Crystal record: Ca2PbSnO6 (Pmm2)

Ca2PbSnO6 was modelled from Ba2TiSnO6 (Pm; itself made from BaTiO3 by substitution) by replacing Ba by Ca, then replacing Ti by Pb.

Method
VASP relaxed the cell in PBE, with PBE PAW potentials (O, Ca_sv, Sn_d, Pb_d), a 520 eV cutoff, Gaussian smearing of 0.1 eV. A copy was also relaxed with the machine-learned potential MACE-MPA-0.

Computing times, on virtual CPUs of a shared server
Method | k-points | One run
PBE (VASP) | 7×7×4 | 6 min on 1 CPU
MACE-MPA-0 | n/a | under 1 s on 1 CPU
One run is the wall time to compute the 10-atom cell from scratch, at fixed geometry with those k-points, plus any analysis of its bands, orbitals and charges, which differs between methods.

The cell's proportions changed by 28% as it relaxed. A machine-learned potential finds that this structure, once disturbed, distorts and gains at least 67 meV per atom. Spin-orbit coupling is left out of the properties listed below, though the crystal holds Pb.

Properties
Property | Method and value
Band gap (eV) | PBE gives 0.39
Formation energy (eV/atom) | PBE gives −1.860, MACE-MPA-0 gives −2.013
Volume per atom (Å³) | PBE gives 15.74, MACE-MPA-0 gives 15.82
Harmonic-mean electron mass (m_e) | PBE gives 0.163

In PBE the gap is indirect; the valence edge is mainly O p; the conduction edge is mainly O p and Pb s. mBJ in the program VASP has no result, as it failed a test of convergence.

Stability
At 0 K, MACE-MPA-0 finds it unstable, with imaginary vibration at the zone centre (down to 57i cm⁻¹).

Structure
The crystal is orthorhombic (Pmm2). Its primitive cell in extended XYZ format, in Å:
10
Lattice="5.2389 0 0 0 -3.8713 0 0 0 -7.763" pbc="T T T"
O 5.037 -1.936 -5.838
O 2.132 -1.936 -3.832
O 2.036 0 -5.838
O 4.94 -1.936 -1.956
O 2.132 -1.936 -0.081
O 2.231 0 -1.956
Pb 2.98 -1.936 -5.838
Sn 2.965 -1.936 -1.956
Ca 0.765 0 -0.069
Ca 0.765 0 -3.844

Ca has 4 O at 2.36 to 2.39 Å; Sn has 5 O at 1.98 to 2.07 Å; Pb has 5 O at 2.06 to 2.18 Å.